Zr2Nb2WC5 (R-3m)

The starting structure is that of Nb4WC5 (R-3m), with half of the Nb replaced by Zr in one ordered arrangement.

How was it computed?
PBE: plane-wave DFT (Quantum ESPRESSO), gave the structure
PET-OMat-S: machine-learned potential, relaxed for itself

Computing times, on virtual CPUs of a shared server
Method | k-points | One run
PBE (Quantum ESPRESSO) | 11×11×11 | 2.9 min on 16 CPUs
r2SCAN (VASP) | 11×11×11 | not given
PET-OMat-S | n/a | under 1 s on 1 CPU
One run is the wall time to compute the 10-atom cell from scratch, at fixed geometry with those k-points, plus any analysis of its bands, orbitals and charges, which differs between methods.

The formation energy's elemental references include diamond-cubic C. The density of states is a broadened average over interpolated bands, and can be 20% or more from the value at the Fermi level itself.

Where are the atoms?
The crystal is trigonal (R-3m). Its primitive cell in POSCAR format:
Zr2Nb2WC5
1.0
1.6089 2.7866 0
-1.6089 2.7866 0
0 -1.8577 13.0928
C Zr Nb W
5 2 2 1
Direct
0.5957 0.5957 0.7871
0 0 0
0.4043 0.4043 0.2129
0.1972 0.1972 0.5917
0.8028 0.8028 0.4083
0.7016 0.7016 0.1048
0.2984 0.2984 0.8952
0.1031 0.1031 0.3094
0.8969 0.8969 0.6906
0.5 0.5 0.5

What is known of its stability?
At 0 K, PET-OMat-S finds it unstable, with imaginary vibration in a supercell of 40 atoms (down to 53i cm⁻¹).

What does the calculation predict?
Property | PBE | PET-OMat-S
Formation energy (eV/atom) | −0.577 | −0.539
Volume per atom (Å³) | 11.74 | 11.83
Bulk modulus (GPa) | n/a | 263
Density of states at E_F (states/eV per atom) | 0.32 | n/a

It has no band gap in PBE.